Relaxed structures: KCo2In9

Hydrostatic pressure was applied to KCo2In9. The atoms and the lattice relaxed at each pressure.

KCo2In9 (P6/mmm), relaxed in PBE:
{"group": "P6/mmm", "cell": {"a": 8.873, "c": 4.287}, "sites": [["Co", "2c", "1/3", "2/3", 0], ["In", "3f", 0, 0.5, 0], ["In", "6m", 0.21, 0.42, 0.5], ["K", "1a", 0, 0, 0]]}

KCo2In9 (P6/mmm), at 0.5 GPa, relaxed in PBE:
{"group": "P6/mmm", "cell": {"a": 8.844, "c": 4.271}, "sites": [["Co", "2c", "1/3", "2/3", 0], ["In", "3f", 0, 0.5, 0], ["In", "6m", 0.2096, 0.4192, 0.5], ["K", "1a", 0, 0, 0]]}

KCo2In9 (P6/mmm), at 1 GPa, relaxed in PBE:
{"group": "P6/mmm", "cell": {"a": 8.819, "c": 4.255}, "sites": [["Co", "2c", "1/3", "2/3", 0], ["In", "3f", 0, 0.5, 0], ["In", "6m", 0.2093, 0.4185, 0.5], ["K", "1a", 0, 0, 0]]}

KCo2In9 (P6/mmm), at 2 GPa, relaxed in PBE:
{"group": "P6/mmm", "cell": {"a": 8.771, "c": 4.224}, "sites": [["Co", "2c", "1/3", "2/3", 0], ["In", "3f", 0, 0.5, 0], ["In", "6m", 0.2086, 0.4171, 0.5], ["K", "1a", 0, 0, 0]]}
